Trigonal Cr6O from first principles

Cr6O was modelled from Ti6O (P-31m) by replacing Ti by Cr.

We optimised the atoms and lattice with plane-wave r2SCAN in our DFT code, keeping the symmetry. For comparison we relaxed it with the hybrid HSE06 (our DFT code), PBEsol (our DFT code) and the machine-learned potential PET-OMat-S.

Computing times, on virtual CPUs of a shared AMD EPYC server
Method | k-points | One run
r2SCAN (our DFT code) | 9×9×9 | 44 s on 1 CPU
PBEsol (our DFT code) | 9×9×9 | 30 s on 1 CPU
r2SCAN (our DFT code, second run) | 9×9×9 | 31 s on 1 CPU
r2SCAN-L (VASP) | 9×9×9 | not given
HSE06 (our DFT code) | 7×7×7 | 34 s on 4 CPUs
PET-OMat-S | n/a | under 1 s on 1 CPU
PBEsol+DMFT (w2dynamics) | 10×12×12 | not given
One run is the wall time to compute the 7-atom cell from scratch, at fixed geometry with those k-points, plus any analysis of its bands, orbitals and charges, which differs between methods. DMFT's k-points and times are for primitive cells, which can have fewer atoms, and one run covers its bands and all the iterations of its loop.

The properties listed below are for a state with no moment on Cr. HSE06 tends to make a metal's bands too wide and its moments too large, so a GGA is often nearer to measurement. The density of states is a broadened average over interpolated bands, and can be 20% or more from the value at the Fermi level itself. A review of the runs doubts the formation energy from r2SCAN (our DFT code), r2SCAN (our DFT code, second run) and HSE06 (our DFT code), as the reference from which the result counts may be unsound.

data_Cr6O
_symmetry_space_group_name_H-M 'P-31m'
_symmetry_Int_Tables_number 162
_cell_length_a 4.549
_cell_length_b 4.549
_cell_length_c 4.201
_cell_angle_alpha 90
_cell_angle_beta 90
_cell_angle_gamma 120
loop_
_atom_site_label
_atom_site_fract_x
_atom_site_fract_y
_atom_site_fract_z
O1 0 0 0
Cr1 0 0.3555 0.2507

Property | r2SCAN | HSE06 | PBEsol | PET-OMat-S
Formation energy (eV/atom) | 0.145 | 0.947 | −0.140 | n/a
Volume per atom (Å³) | 10.75 | 10.53 | 10.59 | 17.89
Bulk modulus (GPa) | n/a | n/a | 272 | 49
Density of states at E_F (states/eV per atom) | 0.96 | 0.37 | 1.06 | n/a
Shear modulus (GPa) | n/a | n/a | 60 | 23
Debye temperature from elasticity (K) | n/a | n/a | 438 | 291
Highest phonon at Γ (cm⁻¹) | n/a | n/a | 585 | 245

It has no band gap in r2SCAN, and the states at the Fermi level are mainly Cr d. It has none in HSE06 either. Dynamical mean-field theory (PBEsol+DMFT in w2dynamics; U = 5.7 eV and J = 0.7 eV on Cr d; a static U of 8 eV on O p) describes the paramagnet at 600 K. Such results depend on U and J, and some true Mott insulators stay metals. The paramagnet is a Fermi liquid. It has a mass enhancement of 1.5 and no large unscreened d moment.

At 0 K, PBEsol finds no imaginary vibration at the zone centre. In r2SCAN it is unstable against its elements.